Relaxed structures: Cd8Se5Te3

One point defect at a time was put into Cd8Se5Te3: Te-on-Se antisite (site 2 of 5); Cd vacancy (site 4 of 8). The perfect cell has 32 atoms. Its lattice was held, and the atoms relaxed.

Cd8Se5Te3 (Pm), relaxed in r2SCAN:
{"group": "Pm", "cell": {"a": 7.266, "b": 4.453, "c": 15.4, "beta": 90.0}, "sites": [["Cd", "1a", 0.5176, 0, 0.1775], ["Cd", "1a", 0.5177, 0, 0.664], ["Cd", "1a", 0.9885, 0, 0.8378], ["Cd", "1a", 0.9886, 0, 0.3423], ["Cd", "1b", 0.0159, 0.5, 0.0758], ["Cd", "1b", 0.4899, 0.5, 0.9065], ["Cd", "1b", 0.4903, 0.5, 0.4196], ["Cd", "1b", 0.9904, 0.5, 0.5764], ["Se", "1a", 0.6208, 0, 0.8305], ["Se", "1a", 0.6208, 0, 0.3434], ["Se", "1b", 0.1213, 0.5, 0.4159], ["Se", "1b", 0.1221, 0.5, 0.9114], ["Se", "1b", 0.6238, 0.5, 0.5814], ["Te", "1a", 0.1269, 0, 0.6664], ["Te", "1a", 0.1301, 0, 0.1719], ["Te", "1b", 0.6284, 0.5, 0.079]]}

Cd8Se5Te3 (Pm), relaxed in PBEsol:
{"group": "Pm", "cell": {"a": 7.2, "b": 4.413, "c": 15.247, "beta": 90.0}, "sites": [["Cd", "1a", 0.5175, 0, 0.6642], ["Cd", "1a", 0.5176, 0, 0.1775], ["Cd", "1a", 0.9883, 0, 0.8378], ["Cd", "1a", 0.9884, 0, 0.342], ["Cd", "1b", 0.0159, 0.5, 0.0758], ["Cd", "1b", 0.4898, 0.5, 0.9068], ["Cd", "1b", 0.4903, 0.5, 0.4196], ["Cd", "1b", 0.9907, 0.5, 0.5764], ["Se", "1a", 0.6206, 0, 0.8308], ["Se", "1a", 0.6207, 0, 0.3434], ["Se", "1b", 0.1213, 0.5, 0.4156], ["Se", "1b", 0.1221, 0.5, 0.9112], ["Se", "1b", 0.624, 0.5, 0.5816], ["Te", "1a", 0.1271, 0, 0.6664], ["Te", "1a", 0.1303, 0, 0.1717], ["Te", "1b", 0.6286, 0.5, 0.0792]]}

A neutral Te-on-Se antisite (site 2 of 5) in Cd8Se5Te3 (Pm), 32-atom cell, relaxed in r2SCAN:
32
Lattice="-7.2658 4.4532 0.0002 7.2658 4.4532 -0.0002 0.0004 4.4532 -15.4002" pbc="T T T"
Cd 0.106 6.676 -14.212
Cd 0.106 11.137 -14.212
Te -2.7 6.704 -14.133
Te -2.7 11.109 -14.133
Te 0.942 4.453 -12.742
Te 0.94 8.906 -12.749
Cd 3.747 8.906 -12.68
Cd -3.514 8.906 -12.606
Cd -0.094 4.453 -10.127
Se -2.76 8.906 -10.073
Cd -0.094 8.906 -10.133
Se 4.507 8.906 -10.135
Se -6.395 6.678 -9.006
Cd -3.721 6.659 -8.965
Se 0.871 6.682 -9.006
Cd 3.544 6.701 -8.965
Cd -0.081 2.204 -6.536
Se -2.737 6.667 -6.491
Cd -0.081 6.702 -6.536
Se 4.529 6.693 -6.492
Cd 3.69 4.453 -5.323
Cd -3.466 4.453 -5.18
Te 0.867 4.453 -5.164
Te 0.971 8.906 -5.165
Se -2.723 4.453 -2.613
Te 4.517 4.453 -2.638
Cd -0.045 4.453 -2.491
Cd 0.049 8.906 -2.506
Cd -3.716 6.593 -1.365
Cd 3.55 6.767 -1.365
Se 0.897 2.231 -1.331
Se 0.897 6.675 -1.331

A neutral Te-on-Se antisite (site 2 of 5) in Cd8Se5Te3 (Pm), 32-atom cell, relaxed in PBEsol:
32
Lattice="-7.2 4.4133 0 7.2 4.4133 0 0.0001 4.4133 -15.2473" pbc="T T T"
Cd 0.105 6.615 -14.072
Cd 0.105 11.038 -14.072
Te -2.674 6.645 -13.991
Te -2.674 11.009 -13.991
Te 0.936 4.413 -12.618
Te 0.931 8.827 -12.626
Cd 3.712 8.827 -12.558
Cd -3.481 8.827 -12.479
Cd -0.095 4.413 -10.03
Se -2.736 8.827 -9.97
Cd -0.094 8.827 -10.036
Se 4.464 8.827 -10.037
Se -6.338 6.618 -8.92
Cd -3.689 6.598 -8.875
Se 0.862 6.622 -8.92
Cd 3.511 6.642 -8.875
Cd -0.078 2.185 -6.471
Cd -0.078 6.642 -6.471
Se -2.711 6.606 -6.424
Se 4.489 6.634 -6.424
Cd 3.657 4.413 -5.267
Cd -3.438 4.413 -5.127
Te 0.861 4.413 -5.113
Te 0.962 8.827 -5.112
Se -2.697 4.413 -2.584
Te 4.474 4.413 -2.607
Cd -0.044 4.413 -2.468
Cd 0.045 8.827 -2.481
Se 0.889 2.211 -1.32
Cd -3.682 6.533 -1.349
Se 0.889 6.616 -1.32
Cd 3.518 6.707 -1.349

A neutral Cd vacancy (site 4 of 8) in Cd8Se5Te3 (Pm), 32-atom cell, relaxed in r2SCAN:
31
Lattice="-7.2658 4.4532 0.0002 7.2658 4.4532 -0.0002 0.0004 4.4532 -15.4002" pbc="T T T"
Cd 0.126 6.68 -14.297
Te -2.702 6.68 -14.185
Te -2.726 11.133 -14.181
Cd 0.095 11.133 -14.226
Te 0.946 4.469 -12.728
Te 0.946 8.891 -12.728
Cd -3.491 8.898 -12.602
Cd 3.775 8.915 -12.602
Se -2.695 8.895 -10.077
Se 4.571 8.918 -10.078
Cd -0.003 4.541 -10.006
Cd -0.003 8.818 -10.006
Se -6.335 6.68 -8.976
Cd 3.573 6.68 -8.916
Cd -3.633 6.68 -8.805
Se 0.933 6.68 -8.782
Cd -0.047 2.227 -6.485
Se -2.646 6.68 -6.356
Se 4.552 6.68 -6.403
Te 0.816 4.684 -5.32
Te 0.816 8.676 -5.32
Cd 3.657 4.407 -5.225
Cd -3.609 4.499 -5.225
Se -2.785 4.445 -2.638
Cd -0.084 4.475 -2.648
Se 4.48 4.462 -2.639
Cd -0.084 8.884 -2.648
Se 0.86 2.227 -1.457
Cd -3.713 6.68 -1.482
Cd 3.534 6.68 -1.462
Se 0.851 6.68 -1.375

A neutral Cd vacancy (site 4 of 8) in Cd8Se5Te3 (Pm), 32-atom cell, relaxed in PBEsol:
31
Lattice="-7.2 4.4133 0 7.2 4.4133 0 0.0001 4.4133 -15.2473" pbc="T T T"
Cd 0.126 6.62 -14.167
Cd 0.095 11.033 -14.08
Te -2.677 6.62 -14.045
Te -2.702 11.033 -14.04
Te 0.938 4.434 -12.596
Te 0.938 8.806 -12.596
Cd -3.458 8.818 -12.475
Cd 3.742 8.835 -12.475
Se -2.667 8.817 -9.97
Se 4.533 8.837 -9.97
Cd 0.005 4.507 -9.898
Cd 0.005 8.733 -9.898
Se -6.271 6.62 -8.874
Cd 3.537 6.62 -8.815
Cd -3.593 6.62 -8.703
Se 0.913 6.62 -8.634
Cd -0.035 2.207 -6.396
Se -2.576 6.62 -6.285
Se 4.515 6.62 -6.326
Te 0.791 4.695 -5.304
Te 0.791 8.545 -5.304
Cd 3.598 4.357 -5.183
Cd -3.602 4.47 -5.183
Se -2.762 4.406 -2.621
Cd -0.081 4.44 -2.648
Se 4.438 4.421 -2.621
Cd -0.081 8.8 -2.648
Se 0.848 2.207 -1.462
Cd -3.68 6.62 -1.468
Cd 3.502 6.62 -1.45
Se 0.841 6.62 -1.366
